Relaxed structures: CrSnO2

One point defect at a time was put into CrSnO2: Sn-on-Cr antisite; Sn vacancy; Cr interstitial. The perfect cell has 32 atoms. Its lattice was held, and the atoms relaxed.

CrSnO2 (P63/mmc), spin-polarized, relaxed in PBEsol:
{"group": "P6_3/mmc", "cell": {"a": 3.048, "c": 13.037}, "sites": [["Cr", "2a", 0, 0, 0], ["O", "4f", "1/3", "2/3", 0.5736], ["Sn", "2d", "1/3", "2/3", 0.75]]}

A neutral Sn-on-Cr antisite in CrSnO2 (P63/mmc), 32-atom cell, spin-polarized, relaxed in r2SCAN:
{"group": "P-3m1", "cell": {"a": 6.117, "c": 13.091}, "sites": [["Cr", "1b", 0, 0, 0.5], ["Cr", "3e", 0, 0.5, 0], ["Cr", "3f", 0, 0.5, 0.5], ["O", "2d", "1/3", "2/3", 0.5738], ["O", "2d", "1/3", "2/3", 0.9264], ["O", "6i", 0.1666, 0.3332, 0.4269], ["O", "6i", 0.1711, 0.3423, 0.0758], ["Sn", "1a", 0, 0, 0], ["Sn", "2d", "1/3", "2/3", 0.7489], ["Sn", "6i", 0.1674, 0.3347, 0.2571]]}

A neutral Sn-on-Cr antisite in CrSnO2 (P63/mmc), 32-atom cell, spin-polarized, relaxed in PBEsol:
{"group": "P-3m1", "cell": {"a": 6.097, "c": 13.037}, "sites": [["Cr", "1b", 0, 0, 0.5], ["Cr", "3e", 0, 0.5, 0], ["Cr", "3f", 0, 0.5, 0.5], ["O", "2d", "1/3", "2/3", 0.573], ["O", "2d", "1/3", "2/3", 0.9269], ["O", "6i", 0.1666, 0.3333, 0.4279], ["O", "6i", 0.1732, 0.3464, 0.0759], ["Sn", "1a", 0, 0, 0], ["Sn", "2d", "1/3", "2/3", 0.749], ["Sn", "6i", 0.1675, 0.3349, 0.2568]]}

A neutral Sn vacancy in CrSnO2 (P63/mmc), 32-atom cell, spin-polarized, relaxed in r2SCAN:
31
Lattice="6.117 0 0 -3.0585 5.2974 0 0 0 13.0905" pbc="T T T"
Cr -0.013 0.028 0.004
Cr -1.523 2.643 0.005
Cr 1.497 2.643 0.005
O -0.013 1.771 0.9
O 3.046 1.765 0.972
O -1.536 4.423 0.972
O 1.511 4.423 0.972
Sn 3.045 1.775 3.284
Sn -1.545 4.419 3.284
Sn 1.52 4.419 3.284
O 3.046 1.765 5.596
O -1.536 4.423 5.596
O 1.511 4.423 5.596
O -0.013 1.771 5.668
Cr -0.013 0.028 6.563
Cr 3.046 0.006 6.57
Cr -1.523 2.643 6.563
Cr 1.497 2.643 6.563
O 1.527 0.883 7.587
O 4.565 0.883 7.587
O -0.013 3.549 7.587
O 3.046 3.537 7.585
Sn 1.515 0.887 9.829
Sn 4.573 0.887 9.829
Sn -0.014 3.536 9.829
Sn 3.044 3.536 9.829
O 1.527 0.883 12.071
O 4.565 0.883 12.071
O -0.013 3.549 12.071
O 3.046 3.537 12.073
Cr 3.046 0.006 13.088

A neutral Sn vacancy in CrSnO2 (P63/mmc), 32-atom cell, spin-polarized, relaxed in PBEsol:
31
Lattice="6.0966 0 0 -3.0483 5.2798 0 0 0 13.0374" pbc="T T T"
Cr -0.013 0.023 0.017
Cr 3.035 0.005 0.005
Cr -1.522 2.637 0.017
Cr 1.496 2.637 0.017
O -0.013 1.766 0.871
O 3.035 1.761 0.956
O -1.533 4.407 0.956
O 1.507 4.407 0.956
Sn 3.035 1.766 3.271
Sn -1.537 4.403 3.271
Sn 1.512 4.404 3.271
O 3.035 1.761 5.585
O -1.533 4.407 5.585
O 1.507 4.407 5.585
O -0.013 1.766 5.67
Cr -0.013 0.023 6.524
Cr 3.035 0.005 6.536
Cr -1.522 2.637 6.524
Cr 1.496 2.637 6.524
O 1.52 0.88 7.512
O 4.55 0.88 7.512
O -0.013 3.536 7.512
O 3.035 3.525 7.508
Sn 1.512 0.885 9.789
Sn 4.558 0.885 9.789
Sn -0.013 3.526 9.789
Sn 3.035 3.525 9.789
O 1.52 0.88 12.066
O 4.55 0.88 12.066
O -0.013 3.536 12.066
O 3.035 3.525 12.071

A neutral Cr interstitial in CrSnO2 (P63/mmc), 32-atom cell, spin-polarized, relaxed in r2SCAN:
{"group": "P3m1", "cell": {"a": 6.117, "c": 13.091}, "sites": [["Cr", "1a", 0, 0, 0.6533], ["Cr", "1b", "1/3", "2/3", 0.0098], ["Cr", "1b", "1/3", "2/3", 0.4961], ["Cr", "3d", 0.3354, 0.1677, 0.4864], ["Cr", "3d", 0.3386, 0.1693, 0.0059], ["O", "1a", 0, 0, 0.0755], ["O", "1a", 0, 0, 0.4151], ["O", "1c", "2/3", "1/3", 0.5623], ["O", "1c", "2/3", "1/3", 0.9312], ["O", "3d", 0.0057, 0.5028, 0.4195], ["O", "3d", 0.1595, 0.319, 0.5637], ["O", "3d", 0.1675, 0.3349, 0.9347], ["O", "3d", 0.5004, 0.0008, 0.0774], ["Sn", "1a", 0, 0, 0.2452], ["Sn", "1c", "2/3", "1/3", 0.7305], ["Sn", "3d", 0.0008, 0.5004, 0.2496], ["Sn", "3d", 0.1788, 0.3576, 0.7772]]}

A neutral Cr interstitial in CrSnO2 (P63/mmc), 32-atom cell, spin-polarized, relaxed in PBEsol:
{"group": "P3m1", "cell": {"a": 6.097, "c": 13.037}, "sites": [["Cr", "1a", 0, 0, 0.6541], ["Cr", "1b", "1/3", "2/3", 0.0099], ["Cr", "1b", "1/3", "2/3", 0.4981], ["Cr", "3d", 0.3344, 0.1672, 0.4862], ["Cr", "3d", 0.3388, 0.1694, 0.0053], ["O", "1a", 0, 0, 0.0743], ["O", "1a", 0, 0, 0.4156], ["O", "1c", "2/3", "1/3", 0.5591], ["O", "1c", "2/3", "1/3", 0.931], ["O", "3d", 0.0102, 0.5051, 0.4215], ["O", "3d", 0.1575, 0.3151, 0.5643], ["O", "3d", 0.1675, 0.335, 0.9355], ["O", "3d", 0.5008, 0.0016, 0.0765], ["Sn", "1a", 0, 0, 0.2444], ["Sn", "1c", "2/3", "1/3", 0.728], ["Sn", "3d", 0.001, 0.5005, 0.2497], ["Sn", "3d", 0.1788, 0.3575, 0.7767]]}
